Relaxed structures: C2H7N3O2

In C2H7N3O2, every C atom was replaced by Si, Ge, Sn or Pb. Each began in the structure of C2H7N3O2, and the atoms and the lattice relaxed within its symmetry.

Si2H7N3O2 (P-1), relaxed in rVV10:
{"group": "P-1", "cell": {"a": 4.646, "b": 6.806, "c": 9.915, "alpha": 72.9, "beta": 87.44, "gamma": 89.42}, "sites": [["H", "2i", 0.1563, 0.5464, 0.1143], ["H", "2i", 0.1646, 0.8463, 0.5429], ["H", "2i", 0.1766, 0.7802, 0.1436], ["H", "2i", 0.1879, 0.5038, 0.4116], ["H", "2i", 0.3707, 0.2997, 0.6656], ["H", "2i", 0.4551, 0.6991, 0.0581], ["H", "2i", 0.4636, 0.0673, 0.3189], ["N", "2i", 0.0517, 0.1374, 0.1461], ["N", "2i", 0.076, 0.7033, 0.829], ["N", "2i", 0.2962, 0.6508, 0.1379], ["O", "2i", 0.0014, 0.0463, 0.7718], ["O", "2i", 0.2297, 0.1598, 0.0407], ["Si", "2i", 0.3166, 0.7766, 0.6783], ["Si", "2i", 0.4467, 0.5351, 0.3129]]}

Si2H7N3O2 (P-1), relaxed in HSE06+D3(BJ):
{"group": "P-1", "cell": {"a": 4.652, "b": 6.75, "c": 9.945, "alpha": 73.0, "beta": 86.71, "gamma": 88.81}, "sites": [["H", "2i", 0.1597, 0.5467, 0.1197], ["H", "2i", 0.1621, 0.8429, 0.5461], ["H", "2i", 0.1804, 0.7816, 0.1472], ["H", "2i", 0.1922, 0.503, 0.412], ["H", "2i", 0.3736, 0.2975, 0.6663], ["H", "2i", 0.4544, 0.6982, 0.0614], ["H", "2i", 0.4755, 0.0718, 0.3151], ["N", "2i", 0.0594, 0.1432, 0.1457], ["N", "2i", 0.0663, 0.699, 0.8287], ["N", "2i", 0.2981, 0.6515, 0.1412], ["O", "2i", 0.0053, 0.9633, 0.2247], ["O", "2i", 0.2349, 0.1648, 0.0435], ["Si", "2i", 0.3078, 0.7731, 0.6811], ["Si", "2i", 0.4483, 0.5368, 0.3122]]}

Ge2H7N3O2 (P-1), relaxed in rVV10:
{"group": "P-1", "cell": {"a": 4.658, "b": 6.742, "c": 10.181, "alpha": 70.7, "beta": 89.22, "gamma": 89.21}, "sites": [["Ge", "2i", 0.3084, 0.7669, 0.6639], ["Ge", "2i", 0.4313, 0.5623, 0.311], ["H", "2i", 0.1286, 0.832, 0.5299], ["H", "2i", 0.1403, 0.5268, 0.3889], ["H", "2i", 0.1717, 0.5845, 0.0923], ["H", "2i", 0.2346, 0.8311, 0.096], ["H", "2i", 0.403, 0.2593, 0.6625], ["H", "2i", 0.4723, 0.063, 0.3386], ["H", "2i", 0.4986, 0.6997, 0.0475], ["N", "2i", 0.0491, 0.1316, 0.1651], ["N", "2i", 0.0652, 0.6956, 0.826], ["N", "2i", 0.3222, 0.6817, 0.1139], ["O", "2i", 0.0041, 0.9499, 0.2571], ["O", "2i", 0.2147, 0.1384, 0.0602]]}

Ge2H7N3O2 (P-1), relaxed in HSE06+D3(BJ):
{"group": "P-1", "cell": {"a": 4.68, "b": 6.723, "c": 10.096, "alpha": 108.8, "beta": 91.55, "gamma": 91.48}, "sites": [["Ge", "2i", 0.3063, 0.5645, 0.3319], ["Ge", "2i", 0.4343, 0.134, 0.6921], ["H", "2i", 0.1421, 0.633, 0.4667], ["H", "2i", 0.1534, 0.0853, 0.6058], ["H", "2i", 0.1715, 0.3272, 0.9009], ["H", "2i", 0.2168, 0.0773, 0.8965], ["H", "2i", 0.3996, 0.064, 0.3284], ["H", "2i", 0.479, 0.6009, 0.6663], ["H", "2i", 0.4851, 0.2508, 0.9535], ["N", "2i", 0.0555, 0.7021, 0.8372], ["N", "2i", 0.0581, 0.478, 0.1737], ["N", "2i", 0.3141, 0.2076, 0.8828], ["O", "2i", 0.0079, 0.7918, 0.7476], ["O", "2i", 0.2201, 0.7963, 0.9407]]}

Sn2H7N3O2 (P-1), relaxed in rVV10:
{"group": "P-1", "cell": {"a": 4.681, "b": 7.185, "c": 10.356, "alpha": 103.05, "beta": 97.67, "gamma": 96.2}, "sites": [["H", "2i", 0.1184, 0.1965, 0.0729], ["H", "2i", 0.1747, 0.7314, 0.4772], ["H", "2i", 0.2238, 0.4339, 0.0966], ["H", "2i", 0.2407, 0.8745, 0.7401], ["H", "2i", 0.3045, 0.3355, 0.4079], ["H", "2i", 0.3239, 0.1256, 0.6266], ["H", "2i", 0.4321, 0.2666, 0.0266], ["N", "2i", 0.0789, 0.6697, 0.1714], ["N", "2i", 0.183, 0.8389, 0.1633], ["N", "2i", 0.2974, 0.3021, 0.0978], ["O", "2i", 0.1729, 0.9949, 0.2571], ["O", "2i", 0.2988, 0.8649, 0.0605], ["Sn", "2i", 0.1239, 0.316, 0.6527], ["Sn", "2i", 0.4531, 0.6957, 0.7057]]}

Sn2H7N3O2 (P-1), relaxed in HSE06+D3(BJ):
{"group": "P-1", "cell": {"a": 4.721, "b": 7.118, "c": 10.273, "alpha": 101.97, "beta": 97.61, "gamma": 95.28}, "sites": [["H", "2i", 0.1544, 0.1857, 0.0829], ["H", "2i", 0.1561, 0.7215, 0.4742], ["H", "2i", 0.2173, 0.4244, 0.0975], ["H", "2i", 0.2533, 0.8728, 0.731], ["H", "2i", 0.3098, 0.3296, 0.4013], ["H", "2i", 0.3359, 0.1349, 0.6351], ["H", "2i", 0.4437, 0.271, 0.0302], ["N", "2i", 0.0723, 0.6593, 0.1696], ["N", "2i", 0.1728, 0.8266, 0.1592], ["N", "2i", 0.3118, 0.2999, 0.102], ["O", "2i", 0.1579, 0.9771, 0.2482], ["O", "2i", 0.2874, 0.8493, 0.0585], ["Sn", "2i", 0.1215, 0.3146, 0.6581], ["Sn", "2i", 0.4383, 0.6806, 0.704]]}
